Relaxed structures: Mg2GeSiN4

Hydrostatic pressure was applied to Mg2GeSiN4. The atoms and the lattice relaxed at each pressure.

Mg2GeSiN4 (Pc), relaxed in PBE+D3 (SIESTA):
{"group": "Pc", "cell": {"a": 5.134, "b": 5.413, "c": 8.35, "beta": 127.79}, "sites": [["Ge", "2a", 0.1335, 0.3215, 0.126], ["Mg", "2a", 0.6225, 0.3294, 0.6223], ["Mg", "2a", 0.8755, 0.1623, 0.3766], ["N", "2a", 0.0637, 0.3417, 0.6535], ["N", "2a", 0.2663, 0.1343, 0.3567], ["N", "2a", 0.4722, 0.3048, 0.0978], ["N", "2a", 0.7432, 0.1955, 0.8923], ["Si", "2a", 0.3831, 0.1794, 0.8748]]}

Mg2GeSiN4 (Pc), at 2.5 GPa, relaxed in PBEsol (our DFT code):
{"group": "Pc", "cell": {"a": 5.059, "b": 5.36, "c": 8.24, "beta": 127.72}, "sites": [["Ge", "2a", 0.1336, 0.3227, 0.1262], ["Mg", "2a", 0.6214, 0.3302, 0.6224], ["Mg", "2a", 0.8743, 0.1624, 0.3765], ["N", "2a", 0.0652, 0.3427, 0.6537], ["N", "2a", 0.2667, 0.1353, 0.3556], ["N", "2a", 0.4704, 0.3045, 0.0973], ["N", "2a", 0.7456, 0.1958, 0.8937], ["Si", "2a", 0.3829, 0.1784, 0.8746]]}

Mg2GeSiN4 (Pc), at 2.5 GPa, relaxed in r2SCAN (our DFT code):
{"group": "Pc", "cell": {"a": 5.053, "b": 5.358, "c": 8.223, "beta": 127.77}, "sites": [["Ge", "2a", 0.1337, 0.3227, 0.1261], ["Mg", "2a", 0.6213, 0.3308, 0.6225], ["Mg", "2a", 0.8741, 0.162, 0.3764], ["N", "2a", 0.0657, 0.3433, 0.654], ["N", "2a", 0.267, 0.1347, 0.3554], ["N", "2a", 0.4697, 0.3046, 0.0969], ["N", "2a", 0.7454, 0.1956, 0.894], ["Si", "2a", 0.3832, 0.1784, 0.8747]]}

Mg2GeSiN4 (Pc), at 5 GPa, relaxed in PBEsol (our DFT code):
{"group": "Pc", "cell": {"a": 5.033, "b": 5.334, "c": 8.205, "beta": 127.68}, "sites": [["Ge", "2a", 0.1335, 0.323, 0.1262], ["Mg", "2a", 0.6212, 0.3298, 0.6224], ["Mg", "2a", 0.8741, 0.163, 0.3765], ["N", "2a", 0.0644, 0.342, 0.6534], ["N", "2a", 0.2666, 0.1361, 0.3559], ["N", "2a", 0.4714, 0.3047, 0.0976], ["N", "2a", 0.7459, 0.1956, 0.8934], ["Si", "2a", 0.3828, 0.178, 0.8746]]}

Mg2GeSiN4 (Pc), at 5 GPa, relaxed in r2SCAN (our DFT code):
{"group": "Pc", "cell": {"a": 5.028, "b": 5.334, "c": 8.189, "beta": 127.74}, "sites": [["Ge", "2a", 0.1336, 0.323, 0.1261], ["Mg", "2a", 0.6211, 0.3304, 0.6225], ["Mg", "2a", 0.874, 0.1624, 0.3765], ["N", "2a", 0.065, 0.3426, 0.6537], ["N", "2a", 0.2669, 0.1354, 0.3557], ["N", "2a", 0.4706, 0.3049, 0.0972], ["N", "2a", 0.7457, 0.1954, 0.8936], ["Si", "2a", 0.3831, 0.1781, 0.8746]]}

Mg2GeSiN4 (Pc), at 10 GPa, relaxed in PBEsol (our DFT code):
{"group": "Pc", "cell": {"a": 4.983, "b": 5.285, "c": 8.141, "beta": 127.59}, "sites": [["Ge", "2a", 0.1334, 0.3236, 0.1262], ["Mg", "2a", 0.6208, 0.329, 0.6223], ["Mg", "2a", 0.8737, 0.164, 0.3766], ["N", "2a", 0.0631, 0.3407, 0.6528], ["N", "2a", 0.2664, 0.1375, 0.3565], ["N", "2a", 0.4733, 0.3051, 0.0983], ["N", "2a", 0.7466, 0.1953, 0.8928], ["Si", "2a", 0.3827, 0.1775, 0.8746]]}

Mg2GeSiN4 (Pc), at 10 GPa, relaxed in r2SCAN (our DFT code):
{"group": "Pc", "cell": {"a": 4.981, "b": 5.288, "c": 8.126, "beta": 127.66}, "sites": [["Ge", "2a", 0.1335, 0.3235, 0.1262], ["Mg", "2a", 0.6208, 0.3296, 0.6224], ["Mg", "2a", 0.8736, 0.1634, 0.3765], ["N", "2a", 0.0637, 0.3414, 0.6531], ["N", "2a", 0.2667, 0.1367, 0.3563], ["N", "2a", 0.4724, 0.3053, 0.0979], ["N", "2a", 0.7463, 0.195, 0.893], ["Si", "2a", 0.3829, 0.1775, 0.8746]]}

Mg2GeSiN4 (Pc), at 10 GPa, relaxed in PBE+D3 (SIESTA):
{"group": "Pc", "cell": {"a": 5.023, "b": 5.3, "c": 8.204, "beta": 127.6}, "sites": [["Ge", "2a", 0.1333, 0.3226, 0.1261], ["Mg", "2a", 0.6219, 0.3272, 0.6222], ["Mg", "2a", 0.8746, 0.1649, 0.3766], ["N", "2a", 0.061, 0.3389, 0.6522], ["N", "2a", 0.2657, 0.1374, 0.3579], ["N", "2a", 0.4759, 0.3058, 0.0991], ["N", "2a", 0.7447, 0.1947, 0.8912], ["Si", "2a", 0.3828, 0.1782, 0.8748]]}
